Crystal record: Ba2AsPBr2 (P1)

Ba2AsPBr2 was built from BaAsBr (Cc; itself made from BaSe2 by substitution) by making a 1 + 1 superlattice of As and P (010) planes (on the ordered crystal's own axes).

How was it computed?
GPAW relaxed the cell in PBEsol, with GPAW's PBE PAW data sets, plane waves to 350 eV, Gaussian smearing of 0.02 eV. That geometry also served for r2SCAN (VASP). A copy was also relaxed with the machine-learned potential SevenNet-l3i5.

Computing times, on virtual CPUs of a shared server
Method | k-points | One run
PBEsol (GPAW) | 6×6×6 | 2.1 min on 2 CPUs
r2SCAN (VASP) | 6×6×6 | not given
SevenNet-l3i5 | n/a | under 1 s on 1 CPU
One run is the wall time to compute the 6-atom cell from scratch, at fixed geometry with those k-points, plus any analysis of its bands, orbitals and charges, which differs between methods.

The formation energy's elemental references include the Br2 molecule and orthorhombic P.

What does the calculation predict?
Method | Band gap (eV) | Formation energy (eV/atom) | Volume per atom (Å³) | Bulk modulus (GPa)
PBEsol | 0.02 | −1.007 | 32.39 | n/a
SevenNet-l3i5 | n/a | −1.022 | 34.14 | 31
r2SCAN | 0.28 | n/a | n/a | n/a

What is known of its stability?
At 0 K, SevenNet-l3i5 finds it unstable, with imaginary vibration in a supercell of 48 atoms (down to 32i cm⁻¹).

Where are the atoms?
The crystal is triclinic (P1). Its primitive cell in POSCAR format:
Ba2AsPBr2
1.0
-0.0293 0.0018 4.8709
2.3984 -4.1632 -2.4511
7.2085 4.1787 -2.4766
P As Br Ba
1 1 2 2
Direct
0.2501 0.7232 0.0246
0.0263 0.2609 0.525
0.9696 0.7345 0.4718
0.7541 0.2835 0.9732
0.6342 0.7705 0.7568
0.3656 0.2273 0.2487

Ba has 2 As at 3.30 to 3.36, 4 Br at 3.21 to 3.41 and 2 P at 3.27 to 3.31 Å.